Relaxed structures: WTi2VC4

Films of WTi2VC4 with (010) faces were cut to different thicknesses. Each has the bulk's composition, and bare surfaces. Indices refer to the conventional cell of the ordered crystal (C2/m). On the hexagonal axes of the simpler crystal in which V and W aren't told apart, (010) is of the type {11-20}. The in-plane lattice was held at the bulk's, and all atoms relaxed.

WTi2VC4 (C2/m), relaxed in PBEsol:
{"group": "C2/m", "cell": {"a": 10.037, "b": 3.007, "c": 5.199, "beta": 99.95}, "sites": [["C", "4i", 0.122, 0.5, 0.8784], ["C", "4i", 0.1244, 0, 0.3699], ["Ti", "4i", 0.2491, 0.5, 0.2471], ["V", "2a", 0, 0, 0], ["W", "2d", 0, 0.5, 0.5]]}

The (010) surface of WTi2VC4 (C2/m), 4.5 Å film, relaxed in r2SCAN:
24
Lattice="5.2342 -0.0019 0 -1.7478 9.9503 0 0 0 16.0072" pbc="T T F"
C 4.314 1.172 6.432
C -0.826 8.775 6.432
C 2.712 3.808 6.479
C 0.776 6.139 6.479
Ti 0.872 2.466 6.595
Ti 2.617 7.48 6.595
W 2.618 -0.002 6.675
V -0.873 4.974 6.753
V 0.001 -0.001 8.004
C 1.71 1.239 8.004
Ti 3.501 2.506 8.004
C 0.026 3.687 8.004
W 1.744 4.973 8.004
C 3.463 6.259 8.004
Ti -0.013 7.44 8.004
C 1.778 8.707 8.004
W 2.618 -0.002 9.332
V -0.873 4.974 9.254
Ti 0.872 2.466 9.412
Ti 2.617 7.48 9.412
C 2.712 3.808 9.528
C 0.776 6.139 9.528
C 4.314 1.172 9.575
C -0.826 8.775 9.575

The (010) surface of WTi2VC4 (C2/m), 4.5 Å film, relaxed in PBEsol:
24
Lattice="5.1988 -0.0007 0 -1.7336 9.8859 0 0 0 16.0072" pbc="T T F"
C 4.293 1.171 6.448
C -0.826 8.712 6.448
C 2.694 3.782 6.48
C 0.774 6.101 6.48
Ti 0.864 2.46 6.603
Ti 2.603 7.423 6.603
W 2.6 -0.001 6.674
V -0.866 4.942 6.738
V 0.001 -0.001 8.004
C 1.699 1.234 8.004
Ti 3.478 2.487 8.004
C 0.012 3.681 8.004
W 1.734 4.942 8.004
C 3.455 6.203 8.004
Ti -0.01 7.396 8.004
C 1.769 8.649 8.004
W 2.6 -0.001 9.334
V -0.866 4.942 9.269
Ti 0.864 2.46 9.405
Ti 2.603 7.423 9.405
C 2.694 3.782 9.527
C 0.774 6.101 9.527
C 4.293 1.171 9.56
C -0.826 8.712 9.56

The (010) surface of WTi2VC4 (C2/m), 6.0 Å film, relaxed in r2SCAN:
32
Lattice="5.2342 -0.0019 0 -1.7478 9.9503 0 0 0 17.5102" pbc="T T F"
C 4.305 1.166 6.479
C 2.742 3.816 6.465
C 0.747 6.131 6.465
C -0.816 8.781 6.479
Ti 0.846 2.458 6.595
Ti 2.643 7.488 6.595
V -0.873 4.974 6.765
W 0.871 9.948 6.753
W 1.745 4.973 7.825
Ti 3.496 2.508 7.945
C -0.003 3.734 7.947
C 3.492 6.212 7.947
Ti -0.007 7.438 7.945
V -1.746 9.949 7.87
C 1.712 1.242 7.985
C 1.777 8.704 7.985
C 2.651 3.729 9.526
C 0.838 6.217 9.526
C 4.366 1.237 9.563
Ti 0.867 2.463 9.565
V -0.873 4.974 9.64
Ti 2.622 7.483 9.565
C -0.877 8.709 9.563
W 0.871 9.948 9.685
V -1.746 9.949 10.745
W 1.745 4.973 10.758
Ti 3.517 2.513 10.915
Ti -0.028 7.433 10.915
C 1.621 1.155 11.045
C 0.058 3.805 11.031
C 3.431 6.141 11.031
C 1.868 8.791 11.045

The (010) surface of WTi2VC4 (C2/m), 6.0 Å film, relaxed in PBEsol:
32
Lattice="5.1988 -0.0007 0 -1.7336 9.8859 0 0 0 17.5102" pbc="T T F"
C 4.28 1.162 6.479
C 2.724 3.787 6.471
C 0.744 6.096 6.471
C -0.812 8.721 6.479
Ti 0.845 2.451 6.61
Ti 2.623 7.432 6.61
V -0.865 4.942 6.774
W 0.867 9.884 6.75
W 1.734 4.941 7.859
V -1.732 9.885 7.903
C 1.7 1.237 7.998
Ti 3.474 2.487 7.958
C -0.006 3.709 7.972
C 3.474 6.174 7.972
Ti -0.006 7.396 7.958
C 1.768 8.646 7.998
C 4.341 1.231 9.539
C 2.635 3.703 9.512
C 0.833 6.18 9.512
C -0.873 8.652 9.539
Ti 0.861 2.453 9.552
V -0.865 4.942 9.607
Ti 2.607 7.43 9.552
W 0.867 9.884 9.651
V -1.732 9.885 10.736
W 1.734 4.941 10.76
Ti 3.489 2.489 10.9
Ti -0.022 7.394 10.9
C 1.611 1.153 11.039
C 0.055 3.778 11.031
C 3.413 6.105 11.031
C 1.857 8.73 11.039

The (010) surface of WTi2VC4 (C2/m), 7.5 Å film, relaxed in r2SCAN:
40
Lattice="5.2342 -0.0019 0 -1.7478 9.9503 0 0 0 19.0133" pbc="T T F"
C 4.303 1.167 6.446
C -0.813 8.778 6.446
C 2.737 3.818 6.478
C 0.752 6.127 6.478
Ti 0.834 2.455 6.604
Ti 2.656 7.491 6.604
W 0.871 9.948 6.711
V -0.872 4.974 6.771
W 1.745 4.973 7.863
V -1.746 9.949 7.93
C 1.719 1.239 7.968
Ti 3.491 2.505 7.965
C -0.011 3.735 7.972
C 3.5 6.211 7.972
Ti -0.001 7.44 7.965
C 1.77 8.707 7.968
C 4.385 1.217 9.507
Ti 0.857 2.489 9.507
C 2.624 3.743 9.507
V -0.872 4.974 9.507
C 0.865 6.202 9.507
Ti 2.632 7.457 9.507
C -0.895 8.729 9.507
W 0.871 9.948 9.507
C 1.719 1.239 11.045
Ti 3.491 2.505 11.048
C -0.011 3.735 11.041
C 3.5 6.211 11.041
Ti -0.001 7.44 11.048
C 1.77 8.707 11.045
V -1.746 9.949 11.083
W 1.745 4.973 11.15
V -0.872 4.974 12.242
W 0.871 9.948 12.302
Ti 0.834 2.455 12.41
Ti 2.656 7.491 12.41
C 2.737 3.818 12.535
C 0.752 6.127 12.535
C 4.303 1.167 12.567
C -0.813 8.778 12.567

The (010) surface of WTi2VC4 (C2/m), 7.5 Å film, relaxed in PBEsol:
40
Lattice="5.1988 -0.0007 0 -1.7336 9.8859 0 0 0 19.0133" pbc="T T F"
C 4.28 1.164 6.46
C 2.716 3.785 6.49
C 0.752 6.098 6.49
C -0.811 8.719 6.46
Ti 0.841 2.455 6.623
Ti 2.627 7.428 6.623
W 0.867 9.884 6.72
V -0.865 4.942 6.783
W 1.734 4.941 7.896
V -1.732 9.885 7.948
C 1.706 1.235 7.983
Ti 3.472 2.485 7.979
C -0.013 3.712 7.992
C 3.481 6.171 7.992
Ti -0.004 7.397 7.979
C 1.762 8.647 7.983
C 4.363 1.208 9.507
Ti 0.856 2.474 9.507
C 2.612 3.718 9.507
V -0.865 4.942 9.507
C 0.856 6.164 9.507
Ti 2.612 7.409 9.507
C -0.894 8.674 9.507
W 0.867 9.884 9.507
C 1.706 1.235 11.031
Ti 3.472 2.485 11.035
C -0.013 3.712 11.021
C 3.481 6.171 11.021
Ti -0.004 7.397 11.035
C 1.762 8.647 11.031
W 1.734 4.941 11.117
V -1.732 9.885 11.066
V -0.865 4.942 12.23
W 0.867 9.884 12.293
Ti 0.841 2.455 12.39
Ti 2.627 7.428 12.39
C 2.716 3.785 12.524
C 0.752 6.098 12.524
C 4.28 1.164 12.553
C -0.811 8.719 12.553
